Relaxed structures: Ba2Zr7O16

In Ba2Zr7O16, one Zr atom in 7 (6-fold site) was replaced by Hf or Ta. All runs used one cell of 25 atoms, in which the atoms and the lattice relaxed.

Hf substituting for Zr (6-fold site) in Ba2Zr7O16 (R-3), 1 in 7, relaxed in PBEsol (VASP):
{"group": "R-3", "cell": {"a": 6.448, "c": 27.047}, "sites": [["Ba", "6c", 0, 0, 0.3337], ["Hf", "3a", 0, 0, 0], ["O", "6c", 0, 0, 0.2346], ["O", "6c", 0, 0, 0.4312], ["O", "18f", 0.005, 0.7386, 0.9552], ["O", "18f", 0.0123, 0.7225, 0.1373], ["Zr", "18f", 0.002, 0.6328, 0.8837]]}

Ta substituting for Zr (6-fold site) in Ba2Zr7O16 (R-3), 1 in 7, relaxed in PBEsol (VASP):
{"group": "R-3", "cell": {"a": 6.43, "c": 26.964}, "sites": [["Ba", "6c", 0, 0, 0.3338], ["O", "6c", 0, 0, 0.2355], ["O", "6c", 0, 0, 0.431], ["O", "18f", 0.0046, 0.7494, 0.9558], ["O", "18f", 0.0122, 0.7226, 0.1376], ["Ta", "3a", 0, 0, 0], ["Zr", "18f", 0.0022, 0.6318, 0.8837]]}
